Relaxed structures: TaIr3

Films of TaIr3 with (311) faces were cut to different thicknesses. Each has the bulk's composition, and bare surfaces. The in-plane lattice was held at the bulk's, and all atoms relaxed.

TaIr3 (Pm-3m), relaxed in r2SCAN+SOC:
{"group": "Pm-3m", "cell": {"a": 3.898}, "sites": [["Ir", "3c", 0, 0.5, 0.5], ["Ta", "1a", 0, 0, 0]]}

The (311) surface of TaIr3 (Pm-3m), 3.5 Å film, relaxed in r2SCAN:
12
Lattice="5.5128 0 0 -2.7564 9.142 0 0 0 15.3416" pbc="T T F"
Ir 1.323 2.167 6.587
Ir 4.189 2.167 6.587
Ta 0 6.686 6.709
Ir 2.756 6.708 6.687
Ir 0 4.155 7.671
Ta 2.756 4.155 7.671
Ir -1.378 8.726 7.671
Ir 1.378 8.726 7.671
Ta 0 1.625 8.633
Ir 2.756 1.603 8.655
Ir -1.323 6.144 8.755
Ir 1.323 6.144 8.755

The (311) surface of TaIr3 (Pm-3m), 3.5 Å film, relaxed in PBEsol:
12
Lattice="5.4916 0 0 -2.7458 9.1068 0 0 0 15.3416" pbc="T T F"
Ir 1.32 2.144 6.599
Ir 4.171 2.144 6.599
Ta 0 6.658 6.692
Ir 2.746 6.684 6.679
Ir 0 4.139 7.671
Ta 2.746 4.139 7.671
Ir -1.373 8.693 7.671
Ir 1.373 8.693 7.671
Ta 0 1.621 8.649
Ir 2.746 1.594 8.663
Ir -1.32 6.135 8.743
Ir 1.32 6.135 8.743

The (311) surface of TaIr3 (Pm-3m), 4.7 Å film, relaxed in r2SCAN:
16
Lattice="5.5128 0 0 -2.7564 9.142 0 0 0 16.5125" pbc="T T F"
Ir 1.325 2.313 6.543
Ir 4.188 2.313 6.543
Ta 0 6.612 7.073
Ir 2.756 6.761 7.193
Ir -1.338 8.928 7.243
Ir 1.338 8.928 7.243
Ta 2.756 4.188 7.656
Ir 0 4.139 7.801
Ir 2.756 1.678 8.711
Ta 0 1.63 8.857
Ir -1.338 6.032 9.269
Ir 1.338 6.032 9.269
Ir 2.756 8.198 9.319
Ta 0 8.348 9.439
Ir 1.431 3.505 9.969
Ir 4.082 3.505 9.969

The (311) surface of TaIr3 (Pm-3m), 4.7 Å film, relaxed in PBEsol:
16
Lattice="5.4916 0 0 -2.7458 9.1068 0 0 0 16.5125" pbc="T T F"
Ir 1.321 2.304 6.545
Ir 4.17 2.304 6.545
Ta 0 6.608 7.069
Ir 2.746 6.744 7.194
Ir -1.337 8.906 7.251
Ir 1.337 8.906 7.251
Ta 2.746 4.171 7.671
Ir 0 4.127 7.804
Ir 2.746 1.668 8.708
Ta 0 1.625 8.841
Ir -1.337 5.996 9.262
Ir 1.337 5.996 9.262
Ir 2.746 8.158 9.319
Ta 0 8.294 9.443
Ir 1.425 3.491 9.968
Ir 4.067 3.491 9.968

The (311) surface of TaIr3 (Pm-3m), 5.9 Å film, relaxed in r2SCAN:
20
Lattice="5.5128 0 0 -2.7564 9.142 0 0 0 17.6833" pbc="T T F"
Ta 0 6.653 6.635
Ir 2.756 6.702 6.62
Ir 1.38 2.138 6.657
Ir 4.133 2.138 6.657
Ir 0 4.221 7.508
Ta 2.756 4.15 7.68
Ir -1.347 8.712 7.7
Ir 1.347 8.712 7.7
Ta 0 1.662 8.842
Ir 2.756 1.662 8.842
Ir -1.378 6.233 8.842
Ir 1.378 6.233 8.842
Ir 1.409 3.754 9.983
Ir 4.104 3.754 9.983
Ta 0 8.316 10.003
Ir 2.756 8.245 10.175
Ir 1.38 1.186 11.027
Ir 4.133 1.186 11.027
Ta 2.756 5.814 11.048
Ir 0 5.764 11.063

The (311) surface of TaIr3 (Pm-3m), 5.9 Å film, relaxed in PBEsol:
20
Lattice="5.4916 0 0 -2.7458 9.1068 0 0 0 17.6833" pbc="T T F"
Ta 0 6.63 6.641
Ir 2.746 6.675 6.633
Ir 1.375 2.118 6.661
Ir 4.117 2.118 6.661
Ir 0 4.188 7.537
Ta 2.746 4.136 7.671
Ir -1.342 8.682 7.701
Ir 1.342 8.682 7.701
Ta 0 1.656 8.842
Ir 2.746 1.656 8.842
Ir -1.373 6.209 8.842
Ir 1.373 6.209 8.842
Ir 1.404 3.736 9.983
Ir 4.087 3.736 9.983
Ta 0 8.283 10.012
Ir 2.746 8.231 10.147
Ir 1.375 1.194 11.022
Ir 4.117 1.194 11.022
Ta 2.746 5.789 11.042
Ir 0 5.744 11.05

The (311) surface of TaIr3 (Pm-3m), 7.0 Å film, relaxed in r2SCAN:
24
Lattice="5.5128 0 0 -2.7564 9.142 0 0 0 18.8541" pbc="T T F"
Ir 2.756 6.694 6.621
Ir 1.373 2.155 6.663
Ir 4.14 2.155 6.663
Ta 0 6.604 6.706
Ta 2.756 4.218 7.506
Ir 0 4.165 7.629
Ir -1.351 8.717 7.679
Ir 1.351 8.717 7.679
Ir 2.756 1.65 8.825
Ta 0 1.623 8.884
Ir -1.39 6.212 8.864
Ir 1.39 6.212 8.864
Ir 1.39 3.761 9.99
Ir 4.123 3.761 9.99
Ta 0 8.35 9.97
Ir 2.756 8.323 10.029
Ir 1.351 1.256 11.175
Ir 4.162 1.256 11.175
Ir 0 5.808 11.225
Ta 2.756 5.755 11.348
Ta 0 3.369 12.148
Ir 2.756 3.279 12.233
Ir -1.373 7.818 12.191
Ir 1.373 7.818 12.191

The (311) surface of TaIr3 (Pm-3m), 7.0 Å film, relaxed in PBEsol:
24
Lattice="5.4916 0 0 -2.7458 9.1068 0 0 0 18.8541" pbc="T T F"
Ir 2.746 6.675 6.635
Ir 1.368 2.136 6.673
Ir 4.123 2.136 6.673
Ta 0 6.591 6.705
Ta 2.746 4.193 7.524
Ir 0 4.147 7.636
Ir -1.35 8.689 7.68
Ir 1.35 8.689 7.68
Ir 2.746 1.644 8.832
Ta 0 1.625 8.886
Ir -1.384 6.187 8.865
Ir 1.384 6.187 8.865
Ir 1.384 3.748 9.989
Ir 4.108 3.748 9.989
Ta 0 8.309 9.968
Ir 2.746 8.29 10.022
Ir 1.35 1.246 11.174
Ir 4.141 1.246 11.174
Ir 0 5.787 11.219
Ta 2.746 5.742 11.33
Ta 0 3.343 12.149
Ir 2.746 3.26 12.22
Ir -1.368 7.799 12.181
Ir 1.368 7.799 12.181

The (311) surface of TaIr3 (Pm-3m), 7.0 Å film, relaxed in r2SCAN+SOC:
24
Lattice="5.5122 0 0 -2.7561 9.141 0 0 0 18.8541" pbc="T T F"
Ir 2.756 6.701 6.618
Ir 1.369 2.148 6.666
Ir 4.143 2.148 6.666
Ta 0 6.599 6.699
Ta 2.756 4.22 7.504
Ir 0 4.158 7.629
Ir -1.351 8.719 7.667
Ir 1.351 8.719 7.667
Ir 2.756 1.65 8.832
Ta 0 1.623 8.891
Ir -1.389 6.21 8.858
Ir 1.389 6.21 8.858
Ir 1.389 3.762 9.996
Ir 4.124 3.762 9.996
Ta 0 8.349 9.963
Ir 2.756 8.322 10.022
Ir 1.351 1.253 11.187
Ir 4.161 1.253 11.187
Ir 0 5.814 11.225
Ta 2.756 5.752 11.35
Ir 2.756 3.271 12.236
Ta 0 3.373 12.155
Ir -1.369 7.824 12.188
Ir 1.369 7.824 12.188
